Relaxed structures: ScIn2AlO6

In ScIn2AlO6, one Sc atom in 4 was replaced by Mn or Lu. All runs used one cell of 40 atoms, in which the atoms and the lattice relaxed.

ScIn2AlO6 (C2/m), relaxed in r2SCAN+rVV10:
{"group": "C2/m", "cell": {"a": 9.245, "b": 5.441, "c": 5.175, "beta": 122.82}, "sites": [["Al", "2b", 0, 0.5, 0], ["In", "4i", 0.249, 0, 0.2114], ["O", "4i", 0.2387, 0.5, 0.3823], ["O", "8j", 0.0758, 0.2596, 0.8412], ["Sc", "2c", 0, 0, 0.5]]}

Mn substituting for Sc in ScIn2AlO6 (C2/m), 1 in 4, spin-polarized, relaxed in HSE06:
{"group": "C2/m", "cell": {"a": 10.27, "b": 10.824, "c": 9.31, "beta": 122.84}, "sites": [["Al", "4e", 0.25, 0.25, 0], ["Al", "4i", 0.2487, 0.5, 0.4996], ["In", "4i", 0.146, 0.5, 0.7504], ["In", "4i", 0.1468, 0, 0.7518], ["In", "8j", 0.1415, 0.2532, 0.2485], ["Mn", "2b", 0, 0.5, 0], ["O", "4i", 0.0563, 0, 0.2591], ["O", "4i", 0.0597, 0.5, 0.271], ["O", "8j", 0.0624, 0.2465, 0.7635], ["O", "8j", 0.1602, 0.3759, 0.0709], ["O", "8j", 0.1704, 0.1316, 0.076], ["O", "8j", 0.1715, 0.12, 0.5782], ["O", "8j", 0.1735, 0.3782, 0.5793], ["Sc", "2a", 0, 0, 0], ["Sc", "4h", 0, 0.25, 0.5]]}

Mn substituting for Sc in ScIn2AlO6 (C2/m), 1 in 4, spin-polarized, relaxed in PBEsol:
{"group": "C2/m", "cell": {"a": 10.311, "b": 10.818, "c": 9.315, "beta": 123.14}, "sites": [["Al", "4e", 0.25, 0.25, 0], ["Al", "4i", 0.2499, 0.5, 0.5008], ["In", "4i", 0.145, 0.5, 0.7503], ["In", "4i", 0.1457, 0, 0.7518], ["In", "8j", 0.1403, 0.2536, 0.2485], ["Mn", "2b", 0, 0.5, 0], ["O", "4i", 0.0577, 0, 0.2589], ["O", "4i", 0.0603, 0.5, 0.2696], ["O", "8j", 0.0637, 0.2461, 0.763], ["O", "8j", 0.1592, 0.3762, 0.0695], ["O", "8j", 0.1696, 0.1315, 0.075], ["O", "8j", 0.1707, 0.12, 0.5771], ["O", "8j", 0.173, 0.3779, 0.5781], ["Sc", "2a", 0, 0, 0], ["Sc", "4h", 0, 0.2501, 0.5]]}

Mn substituting for Sc in ScIn2AlO6 (C2/m), 1 in 4, spin-polarized, relaxed in r2SCAN:
{"group": "C2/m", "cell": {"a": 10.309, "b": 10.826, "c": 9.32, "beta": 122.96}, "sites": [["Al", "4e", 0.25, 0.25, 0], ["Al", "4i", 0.2493, 0.5, 0.5002], ["In", "4i", 0.1454, 0.5, 0.7507], ["In", "4i", 0.1462, 0, 0.7518], ["In", "8j", 0.1409, 0.2533, 0.2488], ["Mn", "2b", 0, 0.5, 0], ["O", "4i", 0.0575, 0, 0.2596], ["O", "4i", 0.0605, 0.5, 0.2707], ["O", "8j", 0.0635, 0.2463, 0.7637], ["O", "8j", 0.1602, 0.3757, 0.0702], ["O", "8j", 0.1701, 0.1317, 0.0753], ["O", "8j", 0.1712, 0.1199, 0.5774], ["O", "8j", 0.1733, 0.3782, 0.5786], ["Sc", "2a", 0, 0, 0], ["Sc", "4h", 0, 0.25, 0.5]]}

Mn substituting for Sc in ScIn2AlO6 (C2/m), 1 in 4, spin-polarized, relaxed in r2SCAN+rVV10:
{"group": "C2/m", "cell": {"a": 10.297, "b": 10.794, "c": 9.288, "beta": 123.03}, "sites": [["Al", "4e", 0.25, 0.25, 0], ["Al", "4i", 0.2496, 0.5, 0.5005], ["In", "4i", 0.1451, 0.5, 0.7508], ["In", "4i", 0.1459, 0, 0.752], ["In", "8j", 0.1406, 0.2534, 0.2488], ["Mn", "2b", 0, 0.5, 0], ["O", "4i", 0.058, 0, 0.2598], ["O", "4i", 0.0607, 0.5, 0.2701], ["O", "8j", 0.0639, 0.2462, 0.7637], ["O", "8j", 0.16, 0.3757, 0.0698], ["O", "8j", 0.17, 0.1316, 0.0751], ["O", "8j", 0.1711, 0.1199, 0.5772], ["O", "8j", 0.1732, 0.3782, 0.5782], ["Sc", "2a", 0, 0, 0], ["Sc", "4h", 0, 0.25, 0.5]]}

Lu substituting for Sc in ScIn2AlO6 (C2/m), 1 in 4, relaxed in HSE06:
{"group": "C2/m", "cell": {"a": 10.363, "b": 10.96, "c": 9.304, "beta": 122.29}, "sites": [["Al", "4e", 0.25, 0.25, 0], ["Al", "4i", 0.2476, 0.5, 0.498], ["In", "4i", 0.1409, 0, 0.7461], ["In", "4i", 0.1466, 0.5, 0.7503], ["In", "8j", 0.1481, 0.2473, 0.2535], ["Lu", "2b", 0, 0.5, 0], ["O", "4i", 0.0583, 0, 0.2602], ["O", "4i", 0.0588, 0.5, 0.2692], ["O", "8j", 0.054, 0.2521, 0.7595], ["O", "8j", 0.1696, 0.1201, 0.5747], ["O", "8j", 0.171, 0.3797, 0.5777], ["O", "8j", 0.1715, 0.129, 0.077], ["O", "8j", 0.1794, 0.3671, 0.0843], ["Sc", "2a", 0, 0, 0], ["Sc", "4h", 0, 0.2503, 0.5]]}

Lu substituting for Sc in ScIn2AlO6 (C2/m), 1 in 4, relaxed in PBEsol:
{"group": "C2/m", "cell": {"a": 10.4, "b": 10.96, "c": 9.303, "beta": 122.64}, "sites": [["Al", "4e", 0.25, 0.25, 0], ["Al", "4i", 0.2485, 0.5, 0.4992], ["In", "4i", 0.14, 0, 0.7459], ["In", "4i", 0.1456, 0.5, 0.7505], ["In", "8j", 0.1468, 0.2476, 0.2533], ["Lu", "2b", 0, 0.5, 0], ["O", "4i", 0.0596, 0, 0.2603], ["O", "4i", 0.0599, 0.5, 0.2684], ["O", "8j", 0.0557, 0.2522, 0.7595], ["O", "8j", 0.1688, 0.1203, 0.5733], ["O", "8j", 0.1703, 0.3796, 0.5767], ["O", "8j", 0.1705, 0.129, 0.0757], ["O", "8j", 0.1785, 0.3675, 0.0831], ["Sc", "2a", 0, 0, 0], ["Sc", "4h", 0, 0.2503, 0.5]]}

Lu substituting for Sc in ScIn2AlO6 (C2/m), 1 in 4, relaxed in r2SCAN:
{"group": "C2/m", "cell": {"a": 10.399, "b": 10.962, "c": 9.31, "beta": 122.46}, "sites": [["Al", "4e", 0.25, 0.25, 0], ["Al", "4i", 0.248, 0.5, 0.4986], ["In", "4i", 0.1406, 0, 0.7464], ["In", "4i", 0.1459, 0.5, 0.7506], ["In", "8j", 0.1473, 0.2475, 0.2535], ["Lu", "2b", 0, 0.5, 0], ["O", "4i", 0.0594, 0, 0.2609], ["O", "4i", 0.0598, 0.5, 0.2689], ["O", "8j", 0.0555, 0.2521, 0.7601], ["O", "8j", 0.1694, 0.1201, 0.5739], ["O", "8j", 0.1708, 0.3798, 0.5771], ["O", "8j", 0.1711, 0.1292, 0.0762], ["O", "8j", 0.1787, 0.3673, 0.0832], ["Sc", "2a", 0, 0, 0], ["Sc", "4h", 0, 0.2503, 0.5]]}

Lu substituting for Sc in ScIn2AlO6 (C2/m), 1 in 4, relaxed in r2SCAN+rVV10:
{"group": "C2/m", "cell": {"a": 10.386, "b": 10.929, "c": 9.28, "beta": 122.55}, "sites": [["Al", "4e", 0.25, 0.25, 0], ["Al", "4i", 0.2484, 0.5, 0.499], ["In", "4i", 0.1403, 0, 0.7464], ["In", "4i", 0.1456, 0.5, 0.7508], ["In", "8j", 0.147, 0.2476, 0.2535], ["Lu", "2b", 0, 0.5, 0], ["O", "4i", 0.0599, 0, 0.2611], ["O", "4i", 0.0603, 0.5, 0.2691], ["O", "8j", 0.0561, 0.2523, 0.7604], ["O", "8j", 0.1692, 0.1202, 0.5735], ["O", "8j", 0.1707, 0.3798, 0.5769], ["O", "8j", 0.1708, 0.1292, 0.0758], ["O", "8j", 0.1786, 0.3674, 0.083], ["Sc", "2a", 0, 0, 0], ["Sc", "4h", 0, 0.2504, 0.5]]}
